TiWCP (P-6m2)

The starting structure is that of V2CP (P6_3/mmc), with V replaced by equal parts of Ti and W in one ordered arrangement.

How was it computed?
PBE: plane-wave DFT (ABINIT), gave the structure
PET-MAD-S 1.6: machine-learned potential, relaxed for itself

Computing times, on virtual CPUs of a shared server
Method | k-points | One run
PBE (ABINIT) | 14×14×4 | 3.2 min on 8 CPUs
LAK (VASP) | 14×14×4 | not given
PET-MAD-S 1.6 | n/a | under 1 s on 1 CPU
One run is the wall time to compute the 8-atom cell from scratch, at fixed geometry with those k-points, plus any analysis of its bands, orbitals and charges, which differs between methods.

The density of states is a broadened average over interpolated bands, and can be 20% or more from the value at the Fermi level itself. The formation energy's elemental references include diamond-cubic C and orthorhombic P. The k-mesh alone can make changes of about 3% in the density of states, so its trend here is hardly resolved.

Where are the atoms?
The crystal is hexagonal (P-6m2). Its primitive cell in JSON:
{"lattice_angstrom": [[0.0, 2.7608, 1.5939], [0.0, -2.7608, 1.5939], [11.4247, 0.0, 0.0]], "species": ["C", "C", "P", "P", "Ti", "Ti", "W", "W"], "fractional": [[0.0, 0.0, 0.7483], [0.0, 0.0, 0.2517], [0.3333, 0.6667, 0.5], [0.6667, 0.3333, 0.0], [0.6667, 0.3333, 0.6496], [0.6667, 0.3333, 0.3504], [0.3333, 0.6667, 0.1514], [0.3333, 0.6667, 0.8486]]}

What is known of its stability?
At 0 K, PET-MAD-S 1.6 finds it unstable, with imaginary vibration in a supercell of 32 atoms (down to 46i cm⁻¹).

What does the calculation predict?
Property | PBE | PET-MAD-S 1.6
Formation energy (eV/atom) | −0.653 | −0.699
Volume per atom (Å³) | 12.57 | 12.41
Bulk modulus (GPa) | n/a | 226
Density of states at E_F (states/eV per atom) | 0.42 | n/a

It has no band gap in PBE, and the states at the Fermi level are mainly W d and Ti d.